Relaxed structures from a DFT study of Pt on Si's site in Si2ON2 (Cmc21)

They can include metastable forms and reference structures, such as a clean host or a free molecule. Learned potentials proposed many of the starting structures, and made any amorphous part.

A periodic cell (N64O32PtSi63, charge +1, atomic moments summing to 0.8 μB), relaxed in r2SCAN:
160
Lattice="-8.8846 0 9.712 8.8846 0 9.712 -8.8846 11.0019 0" pbc="T T T"
N -6.375 7.529 0.735
Si -1.591 4.676 2.422
Si -6.018 7.395 2.42
Si -7.339 10.135 2.44
Si -2.965 1.949 2.463
O -4.445 7.095 2.668
O -8.92 9.87 2.664
N 1.948 0.644 3.159
N -1.986 0.71 3.168
N -2.541 3.456 3.181
N -6.955 6.164 3.168
N -6.403 8.904 3.174
Si -1.583 0.844 4.837
Si 1.565 0.8 4.84
Si -6.028 3.563 4.828
Si -7.321 6.308 4.845
Si -1.576 6.345 4.847
Si -2.883 3.602 4.858
Si -11.766 9.091 4.854
Si -6.016 9.057 4.851
O -0.003 1.143 5.057
O -4.463 3.901 5.106
O -8.886 6.649 5.101
O -4.451 9.412 5.097
N -6.362 2.031 5.572
N 2.496 2.038 5.588
N -2.475 2.097 5.604
N -6.969 4.786 5.594
N -1.961 4.843 5.607
N -6.375 7.539 5.594
N -2.495 7.589 5.608
N -10.847 10.341 5.601
N -6.959 10.292 5.592
Si -5.939 1.92 7.224
Si -2.809 1.948 7.278
Si 2.853 1.894 7.267
Si -7.348 4.644 7.262
Si 1.558 4.641 7.259
Si -1.575 4.699 7.276
Si -11.746 7.429 7.278
Si -6.016 7.398 7.271
Si -2.868 7.439 7.279
Si -7.326 10.147 7.268
Si -10.463 10.18 7.271
Si -1.579 10.211 7.309
O 4.429 1.581 7.513
O -4.385 1.653 7.518
O -8.914 4.315 7.528
O -0.012 4.35 7.51
O -4.439 7.104 7.53
O -8.898 9.825 7.508
N -6.713 0.544 7.932
N -1.917 0.692 8.034
N 1.931 0.654 8.022
N -6.439 3.371 8.023
N 2.466 3.397 8.019
N -2.472 3.45 8.042
N -6.942 6.144 8.021
N 1.948 6.141 8.019
N -10.821 6.193 8.037
N -1.942 6.203 8.036
N -11.398 8.945 8.029
N -6.402 8.906 8.021
N -2.486 8.95 8.042
Pt -7.584 0.855 9.641
Si -14.872 9.002 9.648
Si -1.565 0.836 9.712
Si 1.573 0.809 9.698
Si -6.007 3.595 9.673
Si -2.854 3.589 9.707
Si 2.819 3.574 9.694
Si 5.911 3.636 9.707
Si -10.469 6.331 9.713
Si -7.326 6.31 9.693
Si -1.579 6.347 9.709
Si 1.548 6.302 9.685
Si -11.752 9.09 9.703
Si -6.028 9.059 9.692
Si -2.887 9.082 9.708
Si 7.101 0.898 9.768
O -4.441 3.91 9.912
O 4.358 4.037 9.922
O -0.006 6.691 9.936
O -13.338 9.413 9.924
O -4.458 9.404 9.936
O 0.007 1.155 9.964
O -8.893 6.637 9.958
O -9.218 1.553 10.297
N -6.96 4.793 10.443
N 1.86 4.79 10.447
N -6.385 7.542 10.439
N -15.896 10.165 10.429
N -6.957 10.297 10.448
N 2.514 2.049 10.451
N -6.315 2.085 10.481
N -2.495 2.079 10.466
N 6.104 2.091 10.467
N -10.862 4.82 10.464
N -1.951 4.838 10.469
N -11.391 7.582 10.463
N -2.501 7.586 10.468
N -10.844 10.335 10.467
N -1.98 10.348 10.465
Si -2.856 1.927 12.142
Si 2.826 1.907 12.138
Si -7.331 4.641 12.119
Si -1.594 4.686 12.144
Si 1.531 4.66 12.129
Si -11.757 7.435 12.14
Si -6.021 7.393 12.112
Si -2.882 7.431 12.139
Si -7.332 10.145 12.118
Si -10.463 10.177 12.139
Si -1.613 10.198 12.142
Si -5.997 1.888 12.169
O -4.427 1.572 12.394
O -8.905 4.327 12.368
O -0.032 4.341 12.407
O -4.449 7.077 12.371
O -8.9 9.809 12.371
O 4.377 1.585 12.497
N -1.922 0.692 12.9
N 1.892 0.661 12.871
N -6.396 3.404 12.882
N -2.523 3.443 12.892
N 2.464 3.423 12.875
N -10.824 6.195 12.886
N -6.952 6.151 12.864
N -1.949 6.198 12.895
N -11.402 8.949 12.897
N -6.39 8.906 12.861
N -2.526 8.948 12.889
Si 1.559 0.798 14.549
Si -7.323 6.298 14.536
Si -6.011 9.034 14.527
Si -1.567 0.841 14.576
Si -6.024 3.556 14.558
Si -2.882 3.589 14.566
Si -1.577 6.338 14.567
Si -11.758 9.097 14.574
O 0.005 1.157 14.849
O -4.458 3.893 14.812
O -8.884 6.655 14.803
O -4.458 9.402 14.813
N -2.495 2.084 15.326
N -6.964 4.789 15.298
N -1.963 4.831 15.324
N -6.365 7.519 15.282
N -2.494 7.585 15.319
N -10.826 10.338 15.344
N -6.982 10.256 15.268
Si -7.287 10.079 16.935
Si -2.895 1.949 16.991
Si -1.598 4.678 16.998
Si -5.997 7.348 16.95
O -4.428 7.063 17.227
O -8.866 9.963 17.305
N -6.395 8.847 17.706
N -1.955 0.726 17.783
N -2.553 3.458 17.756

A periodic cell (N64O32PtSi63), relaxed in r2SCAN:
160
Lattice="-8.8846 0 9.712 8.8846 0 9.712 -8.8846 11.0019 0" pbc="T T T"
Si -2.957 3.647 0.027
N -6.346 7.535 0.747
Si -1.567 4.688 2.447
Si -5.997 7.414 2.43
Si -7.322 10.16 2.426
Si -2.946 1.962 2.488
Si -10.47 10.214 2.459
O -4.422 7.112 2.687
O -8.898 9.879 2.696
N 1.971 0.647 3.188
N -1.983 0.716 3.207
N -2.513 3.469 3.207
N -6.928 6.176 3.184
N -6.386 8.92 3.184
Si -5.999 3.565 4.849
Si 1.593 0.802 4.858
Si -1.559 0.857 4.864
Si -2.855 3.618 4.884
Si -7.29 6.315 4.862
Si -1.549 6.361 4.874
Si -11.744 9.104 4.88
Si -5.993 9.068 4.858
O 0.023 1.14 5.088
O -4.435 3.921 5.116
O -8.857 6.658 5.12
O -4.425 9.42 5.118
N -6.321 2.034 5.581
N 2.527 2.038 5.613
N -2.429 2.123 5.633
N -6.942 4.793 5.61
N -1.94 4.863 5.637
N -6.344 7.548 5.609
N -2.458 7.609 5.639
N -6.932 10.295 5.617
N -10.832 10.357 5.632
Si -5.913 1.894 7.251
Si 2.891 1.896 7.29
Si -2.778 1.971 7.304
Si -7.308 4.642 7.281
Si 1.586 4.644 7.279
Si -10.451 4.692 7.315
Si -1.551 4.715 7.305
Si -11.72 7.44 7.303
Si -5.988 7.406 7.287
Si -2.834 7.464 7.309
Si -10.44 10.196 7.299
Si -7.301 10.153 7.289
O 4.469 1.587 7.544
O -4.342 1.69 7.521
O -8.883 4.331 7.547
O 0.013 4.363 7.533
O -4.407 7.13 7.549
O -8.874 9.835 7.53
N -6.645 0.535 7.918
N 1.967 0.657 8.048
N -6.403 3.373 8.03
N 2.489 3.397 8.041
N 1.979 6.139 8.039
N -6.912 6.152 8.034
N -6.381 8.91 8.042
N -1.883 0.711 8.061
N -2.443 3.471 8.076
N -10.788 6.21 8.064
N -1.918 6.22 8.065
N -11.371 8.957 8.056
N -2.452 8.973 8.073
Pt -7.655 0.841 9.605
Si 1.604 0.816 9.722
Si -1.537 0.852 9.74
Si -6.012 3.554 9.696
Si -2.851 3.598 9.736
Si 2.843 3.585 9.716
Si -10.437 6.343 9.741
Si -7.292 6.308 9.708
Si 1.577 6.314 9.705
Si -1.558 6.359 9.739
Si -14.861 9.029 9.664
Si -11.73 9.101 9.73
Si -6.005 9.062 9.712
Si -2.859 9.104 9.739
Si 7.168 0.938 9.849
O -4.439 3.885 9.95
O 4.376 4.073 9.931
O -13.312 9.403 9.95
O 0.038 1.164 9.991
O -8.859 6.644 9.975
O 0.017 6.691 9.955
O -4.437 9.409 9.954
N -15.875 10.187 10.433
O -9.219 1.545 10.526
N -6.373 2.077 10.495
N -2.46 2.095 10.497
N 2.55 2.055 10.473
N 6.088 2.103 10.491
N -10.843 4.835 10.492
N -6.934 4.797 10.456
N 1.873 4.794 10.466
N -1.947 4.854 10.498
N -6.356 7.545 10.456
N -11.351 7.597 10.494
N -2.476 7.602 10.496
N -10.821 10.349 10.492
N -6.936 10.299 10.468
N -1.971 10.365 10.502
Si -7.304 4.643 12.132
Si 1.551 4.673 12.149
Si -5.997 7.397 12.129
Si -7.309 10.154 12.14
Si -6.011 1.893 12.152
Si -2.855 1.937 12.166
Si 2.85 1.919 12.163
Si -1.58 4.695 12.172
Si -11.734 7.449 12.167
Si -2.856 7.446 12.166
Si -10.445 10.193 12.166
O -4.427 1.593 12.386
O -8.881 4.355 12.395
O -0.015 4.358 12.432
O -4.423 7.09 12.393
O -8.88 9.826 12.392
O 4.396 1.606 12.543
N -1.917 0.703 12.932
N 1.915 0.67 12.886
N -6.376 3.41 12.905
N 2.483 3.436 12.894
N -2.505 3.451 12.924
N -10.805 6.208 12.915
N -6.923 6.155 12.881
N -1.929 6.209 12.923
N -6.368 8.909 12.874
N -11.373 8.962 12.929
N -2.499 8.959 12.919
Si -5.995 9.036 14.543
Si 1.591 0.802 14.572
Si -1.541 0.857 14.606
Si -6.001 3.554 14.574
Si -2.859 3.598 14.601
Si -7.292 6.297 14.554
Si -1.55 6.35 14.593
Si -11.727 9.117 14.608
O -4.436 3.897 14.844
O -8.854 6.661 14.821
O -4.439 9.401 14.829
O 0.033 1.174 14.854
N -6.94 4.788 15.317
N -6.333 7.516 15.297
N -2.461 7.601 15.346
N -6.975 10.248 15.266
N -2.462 2.097 15.367
N -1.94 4.846 15.353
N -10.798 10.358 15.386
Si -2.848 1.957 17.039
Si -5.971 7.355 16.971
Si -7.227 10.113 16.955
Si -10.408 10.235 17.067
O -4.399 7.059 17.239
O -8.818 9.964 17.33
N -6.367 8.843 17.718
N -1.888 0.753 17.841
N -2.524 3.475 17.789

A periodic cell (N32O16PtSi31, charge -4), relaxed in r2SCAN:
80
Lattice="8.8846 -5.5009 0 -8.8846 -5.5009 0 0 -5.5009 -9.712" pbc="T T T"
Si -2.868 -12.994 -9.695
Si 2.95 -13.027 -9.705
Si 1.615 -10.256 -9.692
Si -1.575 -10.194 -9.688
Si -2.832 -7.365 -9.699
Si 2.847 -7.449 -9.707
O 4.492 -12.45 -9.606
O -4.446 -12.629 -9.49
O 0.021 -9.92 -9.46
Pt 0.867 -15.622 -9.387
N 1.97 -11.769 -8.956
N 2.565 -9.03 -8.964
N -1.98 -11.698 -8.94
N 6.955 -11.674 -8.932
N -5.991 -8.976 -8.936
N 6.257 -9.01 -8.94
N -2.492 -8.933 -8.943
N 1.879 -6.375 -8.927
Si -1.547 -11.867 -7.291
Si 1.61 -11.915 -7.291
Si -5.908 -9.146 -7.315
Si -2.823 -9.083 -7.257
Si 2.852 -9.106 -7.271
Si 5.987 -9.118 -7.285
Si -1.525 -6.305 -7.307
Si 1.541 -6.307 -7.324
O 0.02 -12.197 -7.043
O 4.422 -9.402 -6.928
O 0 -6.659 -6.853
O -4.343 -9.432 -6.838
N -2.474 -13.099 -6.524
N -6.785 -10.395 -6.476
N 1.96 -10.389 -6.535
N -1.869 -10.339 -6.533
N 6.909 -10.336 -6.495
N -6.371 -7.649 -6.52
N -2.446 -7.573 -6.517
N 2.458 -7.613 -6.522
Si -1.522 -10.199 -4.851
Si -6.007 -7.506 -4.866
Si -2.843 -7.451 -4.858
Si 2.888 -7.479 -4.881
Si 6.048 -7.444 -4.854
Si -1.546 -4.702 -4.853
Si 1.637 -4.75 -4.861
Si 1.633 -10.243 -4.837
O 0.05 -9.888 -4.616
O -4.425 -7.17 -4.617
O 4.471 -7.127 -4.64
O 0.044 -4.423 -4.643
N 1.941 -11.791 -4.159
N -1.932 -11.697 -4.102
N -6.365 -9.003 -4.082
N -2.442 -8.951 -4.099
N 2.572 -8.984 -4.141
N 6.456 -8.939 -4.082
N -1.964 -6.191 -4.079
N 1.988 -6.245 -4.08
Si 2.861 -9.163 -2.417
Si -2.823 -9.13 -2.413
Si -7.281 -6.35 -2.433
Si -1.576 -6.36 -2.408
Si 1.609 -6.4 -2.411
Si 7.366 -6.343 -2.409
Si -2.837 -3.58 -2.408
Si 2.891 -3.628 -2.412
O -8.857 -6.799 -2.306
O 0.008 -6.612 -2.257
O -4.411 -9.461 -2.225
O 4.485 -9.389 -2.22
N 1.957 -10.381 -1.861
N -1.917 -10.362 -1.681
N -6.373 -7.638 -1.681
N -2.538 -7.582 -1.687
N 2.531 -7.619 -1.681
N 6.453 -7.597 -1.657
N 1.977 -4.881 -1.659
N -1.936 -4.843 -1.651
O -0.367 -8.608 -0.295
Si -1.3 -9.996 -0.007

A periodic cell (N32O16PtSi31, charge -1, atomic moments summing to 0.8 μB), relaxed in r2SCAN:
80
Lattice="8.8846 -5.5009 0 -8.8846 -5.5009 0 0 -5.5009 -9.712" pbc="T T T"
Pt 1.088 -15.722 -9.67
Si 2.914 -12.963 -9.679
Si -1.538 -10.15 -9.705
Si 1.62 -10.224 -9.691
Si -2.823 -7.353 -9.711
O -0.401 -14.439 -9.551
O -4.463 -12.487 -9.557
O 4.49 -12.526 -9.473
O 0.045 -9.86 -9.462
N -1.954 -11.659 -8.957
N 7.013 -11.578 -8.979
N -2.435 -8.873 -8.953
N 6.092 -8.924 -8.955
N 1.956 -11.727 -8.934
N 2.597 -9.018 -8.944
N -6.242 -8.923 -8.901
N 1.972 -6.358 -8.92
Si 1.577 -11.894 -7.269
Si -1.565 -11.822 -7.289
Si -5.952 -9.117 -7.273
Si 5.94 -9.054 -7.261
Si -2.819 -9.038 -7.282
Si 1.62 -6.375 -7.277
Si -1.537 -6.26 -7.294
Si 2.859 -9.135 -7.247
O -0.007 -12.195 -7.031
O -4.367 -9.389 -6.962
O 0.019 -6.592 -6.998
O 4.414 -9.434 -6.872
N 2.5 -13.122 -6.498
N -2.531 -13.036 -6.534
N -6.857 -10.379 -6.511
N 1.933 -10.38 -6.508
N -1.883 -10.289 -6.544
N 6.95 -10.26 -6.537
N 2.466 -7.644 -6.48
N -2.468 -7.511 -6.546
Si -1.547 -10.158 -4.864
Si -2.849 -7.391 -4.872
Si 6.01 -7.403 -4.852
Si 1.609 -4.729 -4.857
Si -1.548 -4.641 -4.861
Si 1.593 -10.233 -4.824
Si -5.997 -7.479 -4.846
Si 2.866 -7.487 -4.821
O 0.024 -9.882 -4.579
O -4.427 -7.116 -4.61
O 4.435 -7.123 -4.591
O 0.036 -4.364 -4.636
N 1.949 -11.759 -4.104
N -1.971 -11.649 -4.107
N -6.351 -8.997 -4.097
N 2.522 -8.998 -4.068
N -2.456 -8.898 -4.124
N 6.429 -8.9 -4.092
N 1.946 -6.236 -4.078
N -1.943 -6.146 -4.102
Si -2.853 -9.053 -2.458
Si 2.88 -9.149 -2.375
Si -7.313 -6.426 -2.431
Si 1.589 -6.393 -2.403
Si -1.563 -6.312 -2.427
Si 7.317 -6.311 -2.436
Si 2.888 -3.652 -2.428
Si -2.848 -3.557 -2.418
O -0.017 -12.24 -2.251
O -4.411 -9.431 -2.216
O 4.478 -9.415 -2.179
O 0.001 -6.662 -2.19
N 1.985 -10.451 -1.743
N -1.934 -10.294 -1.699
N -6.409 -7.676 -1.672
N -2.507 -7.547 -1.684
N 6.392 -7.541 -1.672
N 1.988 -4.891 -1.653
N -1.908 -4.795 -1.668
N 2.506 -7.628 -1.644
Si -2.912 -7.38 -0.01
Si 7.219 -4.485 -0.02
Si 2.891 -1.985 -0.014

A periodic cell (N32O16PtSi31, charge +2), relaxed in HSE06:
80
Lattice="8.8846 -5.5009 0 -8.8846 -5.5009 0 0 -5.5009 -9.712" pbc="T T T"
Si -1.562 -10.193 -9.705
Si 7.06 -10.152 -9.703
O 4.494 -12.583 -9.533
O -4.504 -12.503 -9.516
O -0.283 -15.015 -9.387
O 0.009 -9.882 -9.443
N 1.965 -11.708 -8.958
N 2.496 -8.948 -8.959
N 1.858 -6.266 -8.986
N -1.97 -11.689 -8.946
N 6.936 -11.669 -8.949
N -6.219 -8.924 -8.934
N -2.471 -8.939 -8.946
N 6.198 -8.909 -8.941
Si 1.566 -11.861 -7.285
Si -1.565 -11.842 -7.279
Si -2.815 -9.089 -7.268
Si 2.848 -9.106 -7.272
Si -1.602 -6.311 -7.267
Si -5.936 -9.122 -7.193
Si 5.956 -9.059 -7.235
Si 1.54 -6.362 -7.241
O 0.004 -12.219 -7.073
O -4.384 -9.459 -7.008
O 4.403 -9.419 -6.967
O -0.026 -6.64 -7.039
N -2.516 -13.055 -6.515
N 2.519 -13.097 -6.539
N -6.933 -10.347 -6.549
N -1.882 -10.32 -6.52
N 1.918 -10.349 -6.533
N 6.918 -10.301 -6.533
N -2.507 -7.565 -6.529
N 2.481 -7.59 -6.532
Si 1.571 -10.187 -4.859
Si -5.994 -7.453 -4.859
Si -2.868 -7.418 -4.855
Si 2.89 -7.431 -4.864
Si -1.577 -4.669 -4.861
Si 1.556 -4.702 -4.862
Si -1.546 -10.164 -4.843
Si 6.026 -7.407 -4.839
O 0.022 -9.841 -4.559
O -4.442 -7.112 -4.596
O 4.448 -7.093 -4.594
O 0 -4.364 -4.635
N -1.922 -11.674 -4.085
N 1.944 -11.713 -4.112
N -6.39 -8.968 -4.128
N 2.537 -8.96 -4.118
N -2.487 -8.926 -4.103
N 6.417 -8.916 -4.098
N -1.958 -6.171 -4.103
N 1.935 -6.213 -4.111
Si 2.977 -9.056 -2.479
Si -7.302 -6.42 -2.466
Si 2.855 -3.655 -2.461
Si -2.907 -9.056 -2.449
Si 1.529 -6.374 -2.448
Si -1.586 -6.343 -2.434
Si 7.311 -6.293 -2.416
Si -2.788 -3.573 -2.428
O -4.464 -9.418 -2.198
O 4.514 -9.343 -2.161
O -0.024 -6.723 -2.194
O 0.021 -11.953 -2.096
N 2.176 -10.435 -1.706
N -2.028 -10.312 -1.659
N -6.447 -7.663 -1.694
N -2.539 -7.561 -1.672
N 2.449 -7.635 -1.664
N 6.484 -7.583 -1.659
N 1.941 -4.884 -1.678
N -1.911 -4.832 -1.667
Si 2.87 -1.984 -0.056
Pt 1.407 -10.052 -0.023
Si -2.931 -7.376 -0.01
Si 2.936 -7.357 -0.045
Si 1.563 -4.702 -0.009
Si -2.813 -1.947 -0.005

A periodic cell (N32O16PtSi31, charge +1, net moment 1 μB), relaxed in HSE06:
80
Lattice="8.8846 -5.5009 0 -8.8846 -5.5009 0 0 -5.5009 -9.712" pbc="T T T"
Si -2.952 -12.853 -9.706
Si -1.549 -10.165 -9.695
Si -2.842 -7.416 -9.703
Si 7.119 -10.087 -9.631
O 4.453 -12.618 -9.53
O -4.52 -12.46 -9.523
O 0.03 -9.873 -9.458
O -0.293 -14.983 -9.125
N 2.579 -14.457 -8.958
N 1.946 -11.732 -8.976
N 2.536 -8.979 -8.977
N 1.811 -6.331 -9.007
N -1.977 -11.661 -8.938
N 6.898 -11.636 -8.93
N -2.452 -8.907 -8.937
N 6.136 -8.885 -8.933
Si 1.561 -11.882 -7.303
Si -1.574 -11.819 -7.272
Si -5.98 -9.141 -7.266
Si -2.841 -9.07 -7.268
Si 2.847 -9.118 -7.284
Si 1.523 -6.374 -7.274
Si -1.616 -6.292 -7.258
Si 5.94 -9.034 -7.229
O -0.009 -12.194 -7.061
O -4.41 -9.438 -7.041
O -0.047 -6.633 -7.019
O 4.396 -9.404 -6.922
N 2.502 -13.124 -6.556
N -6.922 -10.378 -6.557
N 1.924 -10.369 -6.554
N -2.52 -13.031 -6.504
N -1.903 -10.299 -6.509
N 6.904 -10.28 -6.521
N -2.52 -7.55 -6.516
N 2.455 -7.609 -6.545
Si 1.586 -10.217 -4.877
Si -6 -7.487 -4.888
Si 2.884 -7.457 -4.881
Si 1.573 -4.73 -4.879
Si -1.569 -4.647 -4.857
Si -1.54 -10.143 -4.837
Si -2.87 -7.403 -4.842
Si 6.03 -7.379 -4.825
O 0.037 -9.85 -4.579
O -4.451 -7.128 -4.601
O 4.442 -7.097 -4.606
O 0.015 -4.375 -4.643
N 1.928 -11.757 -4.155
N -1.936 -11.636 -4.056
N -6.363 -9.004 -4.139
N 2.558 -8.991 -4.14
N -2.452 -8.895 -4.08
N 6.457 -8.878 -4.085
N 1.928 -6.244 -4.121
N -1.976 -6.142 -4.09
Si 2.986 -9.095 -2.488
Si -7.259 -6.431 -2.493
Si 1.54 -6.396 -2.454
Si 2.889 -3.679 -2.471
Si -2.866 -9.043 -2.42
Si -1.588 -6.315 -2.423
Si 7.341 -6.258 -2.386
Si -2.768 -3.533 -2.418
O -4.423 -9.448 -2.207
O 4.542 -9.315 -2.184
O -0.027 -6.703 -2.2
O 0.053 -11.984 -2.113
N 2.241 -10.484 -1.757
N -6.417 -7.689 -1.714
N 2.439 -7.668 -1.686
N -2.543 -7.53 -1.657
N 1.968 -4.906 -1.69
N -1.896 -4.798 -1.659
N -1.934 -10.257 -1.616
N 6.482 -7.538 -1.642
Pt 1.322 -10.149 -0.102
Si 2.864 -1.988 -0.062
Si 2.888 -7.434 -0.042
Si 1.586 -4.722 -0.02

A periodic cell (N32O16PtSi31), relaxed in HSE06:
80
Lattice="8.8846 -5.5009 0 -8.8846 -5.5009 0 0 -5.5009 -9.712" pbc="T T T"
Si -2.966 -12.841 -9.688
Si -1.542 -10.149 -9.684
Si -2.858 -7.404 -9.693
O 4.428 -12.66 -9.56
Si 7.175 -10.066 -9.554
O -4.532 -12.45 -9.514
O 0.044 -9.879 -9.467
N 2.512 -14.493 -8.994
N 1.946 -11.747 -9
N 2.55 -8.983 -9
N 1.768 -6.334 -9.031
O -0.293 -15.1 -8.888
N -1.986 -11.642 -8.928
N 6.834 -11.623 -8.899
N -2.44 -8.892 -8.924
N 6.135 -8.863 -8.918
Si 1.572 -11.887 -7.325
Si -1.571 -11.801 -7.265
Si -6.018 -9.156 -7.327
Si -2.863 -9.064 -7.262
Si 2.843 -9.103 -7.306
Si 1.49 -6.362 -7.318
Si 5.941 -9.014 -7.217
Si -1.638 -6.283 -7.245
O -0.005 -12.16 -7.063
O -4.434 -9.435 -7.078
O -0.073 -6.631 -6.999
O 4.392 -9.36 -6.915
N 2.5 -13.137 -6.581
N -6.93 -10.388 -6.567
N 1.942 -10.372 -6.58
N 2.434 -7.598 -6.572
N -2.497 -13.016 -6.487
N -1.921 -10.288 -6.491
N 6.867 -10.279 -6.492
N -2.534 -7.55 -6.497
Si 1.612 -10.225 -4.898
Si -6.007 -7.51 -4.914
Si 2.893 -7.463 -4.912
Si 1.581 -4.747 -4.895
Si -1.523 -10.123 -4.825
Si -2.874 -7.398 -4.824
Si 6.048 -7.35 -4.81
Si -1.569 -4.635 -4.848
O 0.06 -9.836 -4.608
O -4.459 -7.149 -4.597
O 4.453 -7.076 -4.633
O 0.022 -4.393 -4.645
N 1.915 -11.782 -4.2
N -6.349 -9.027 -4.153
N 2.601 -9.002 -4.18
N 6.5 -8.841 -4.072
N 1.93 -6.261 -4.136
N -1.998 -6.122 -4.073
N -1.919 -11.607 -4.024
N -2.42 -8.876 -4.05
Si 3.009 -9.124 -2.51
Si -7.188 -6.394 -2.511
Si 1.546 -6.411 -2.468
Si 2.906 -3.686 -2.479
Si -2.839 -9.037 -2.387
Si -1.595 -6.296 -2.41
Si 7.394 -6.219 -2.351
Si -2.729 -3.487 -2.408
O -4.398 -9.465 -2.215
O 4.583 -9.206 -2.208
O -0.032 -6.685 -2.212
O 0.108 -11.935 -2.094
N 2.353 -10.508 -1.823
N -6.404 -7.704 -1.733
N 2.418 -7.691 -1.712
N 1.982 -4.919 -1.707
N -1.875 -10.22 -1.566
N -2.549 -7.509 -1.64
N 6.537 -7.506 -1.616
N -1.89 -4.777 -1.648
Pt 1.254 -10.178 -0.21
Si 2.856 -7.493 -0.061
Si 2.842 -1.964 -0.072
Si 1.605 -4.731 -0.035

A periodic cell (N32O16PtSi31, charge -1, net moment 1 μB), relaxed in HSE06:
80
Lattice="8.8846 -5.5009 0 -8.8846 -5.5009 0 0 -5.5009 -9.712" pbc="T T T"
Si -2.98 -12.848 -9.68
Si -1.544 -10.145 -9.677
Si -2.852 -7.386 -9.688
O 4.456 -12.563 -9.564
O -4.542 -12.451 -9.504
Si 7.215 -10.066 -9.531
O 0.042 -9.871 -9.462
N 2.581 -14.424 -8.991
N 1.947 -11.729 -8.998
N 2.584 -9.008 -9
N 1.703 -6.411 -9.017
N -1.989 -11.644 -8.925
N 6.871 -11.633 -8.891
N -2.452 -8.889 -8.923
N 6.122 -8.876 -8.922
O -0.312 -15.096 -8.792
Si -6.001 -9.124 -7.353
Si 1.584 -11.879 -7.324
Si -1.564 -11.801 -7.265
Si -2.859 -9.055 -7.255
Si 2.844 -9.094 -7.304
Si 1.496 -6.353 -7.338
Si 5.94 -9.017 -7.219
Si -1.612 -6.274 -7.234
O 0.002 -12.151 -7.061
O -4.419 -9.416 -7.035
O 4.393 -9.349 -6.898
O -0.06 -6.601 -6.926
N 2.511 -13.118 -6.567
N -6.903 -10.372 -6.58
N 1.944 -10.362 -6.575
N 2.435 -7.592 -6.567
N -2.49 -13.019 -6.487
N -1.912 -10.285 -6.493
N 6.85 -10.281 -6.478
N -2.509 -7.548 -6.489
Si 1.624 -10.221 -4.89
Si -5.993 -7.498 -4.908
Si 2.884 -7.453 -4.914
Si 1.597 -4.729 -4.915
Si -1.52 -10.126 -4.824
Si -2.854 -7.396 -4.818
Si 6.042 -7.352 -4.812
Si -1.56 -4.629 -4.844
O 0.031 -4.373 -4.66
O 0.063 -9.854 -4.605
O -4.437 -7.149 -4.593
O 4.45 -7.076 -4.639
N 1.946 -11.769 -4.197
N 2.594 -8.982 -4.176
N -6.34 -9.013 -4.147
N 6.498 -8.841 -4.066
N 1.934 -6.238 -4.14
N -1.979 -6.119 -4.063
N -1.949 -11.599 -4.027
N -2.4 -8.872 -4.04
Si 2.988 -9.106 -2.497
Si -7.202 -6.385 -2.506
Si 1.573 -6.386 -2.467
Si 2.916 -3.66 -2.471
Si -2.817 -9.046 -2.374
Si -1.578 -6.297 -2.399
Si 7.395 -6.24 -2.361
Si -2.747 -3.495 -2.402
O 0.084 -12.071 -2.214
O -4.383 -9.46 -2.217
O 4.571 -9.255 -2.212
O -0.01 -6.673 -2.205
N 2.262 -10.463 -1.847
N -6.381 -7.677 -1.726
N 2.486 -7.631 -1.726
N 1.978 -4.887 -1.706
N -1.843 -10.232 -1.558
N -2.532 -7.513 -1.63
N 6.515 -7.51 -1.618
N -1.889 -4.777 -1.643
Pt 1.208 -10.15 -0.207
Si 2.888 -7.466 -0.049
Si 1.611 -4.719 -0.029
Si 2.81 -1.954 -0.043

A periodic cell (N32O16PtSi31, charge -2), relaxed in HSE06:
80
Lattice="8.8846 -5.5009 0 -8.8846 -5.5009 0 0 -5.5009 -9.712" pbc="T T T"
Si -2.971 -12.894 -9.684
Si -1.573 -10.158 -9.681
Si -2.851 -7.379 -9.696
O 4.49 -12.433 -9.606
O -4.532 -12.494 -9.494
Si 7.349 -10.117 -9.535
O 0.014 -9.876 -9.468
N 1.956 -11.708 -8.989
N 2.553 -8.986 -8.997
N -6.143 -8.886 -8.974
N 6.171 -8.926 -8.961
N 1.696 -6.387 -9.006
N -1.991 -11.666 -8.934
N 6.937 -11.677 -8.899
N -2.498 -8.906 -8.931
O -0.319 -15.118 -8.583
Si -5.957 -9.089 -7.36
Si 1.6 -11.865 -7.317
Si -1.554 -11.82 -7.276
Si 2.84 -9.07 -7.308
Si 5.959 -9.044 -7.26
Si 1.511 -6.309 -7.34
Si -2.855 -9.062 -7.247
Si -1.577 -6.278 -7.237
O 0.015 -12.14 -7.065
O -4.396 -9.409 -6.927
O 4.398 -9.332 -6.948
O -0.033 -6.581 -6.876
N -6.877 -10.339 -6.571
N 1.949 -10.34 -6.567
N 2.444 -7.567 -6.569
N 2.515 -13.096 -6.548
N -2.472 -13.048 -6.502
N -1.903 -10.303 -6.509
N 6.818 -10.311 -6.469
N -2.47 -7.561 -6.491
Si 1.629 -10.208 -4.88
Si -5.985 -7.477 -4.9
Si 2.874 -7.433 -4.914
Si 1.599 -4.702 -4.918
Si -1.526 -10.149 -4.836
Si -2.839 -7.412 -4.824
Si 6.033 -7.377 -4.832
Si -1.568 -4.644 -4.847
O 4.448 -7.082 -4.658
O 0.021 -4.364 -4.673
O 0.055 -9.875 -4.613
O -4.419 -7.151 -4.6
N 1.975 -11.743 -4.19
N 2.566 -8.949 -4.164
N -6.354 -8.983 -4.13
N 6.467 -8.867 -4.071
N 1.945 -6.207 -4.132
N -1.961 -6.139 -4.061
N -1.976 -11.616 -4.049
N -2.401 -8.893 -4.046
Si 2.93 -9.092 -2.47
Si -7.254 -6.369 -2.505
Si 1.59 -6.359 -2.455
Si 2.909 -3.624 -2.456
O 0.047 -12.226 -2.352
Si -2.811 -9.072 -2.375
Si -1.571 -6.309 -2.397
Si 7.387 -6.28 -2.385
Si -2.796 -3.521 -2.406
O -4.39 -9.444 -2.217
O 4.522 -9.315 -2.22
O 0.003 -6.656 -2.197
N 2.092 -10.404 -1.877
N -6.376 -7.632 -1.721
N 2.515 -7.587 -1.716
N 1.966 -4.852 -1.697
N -1.831 -10.264 -1.58
N -2.513 -7.537 -1.635
N 6.487 -7.537 -1.635
N -1.921 -4.796 -1.646
Pt 1.035 -10.169 -0.222
Si 2.934 -7.449 -0.021
Si 1.596 -4.706 -0.018
Si 2.788 -1.925 -0.032
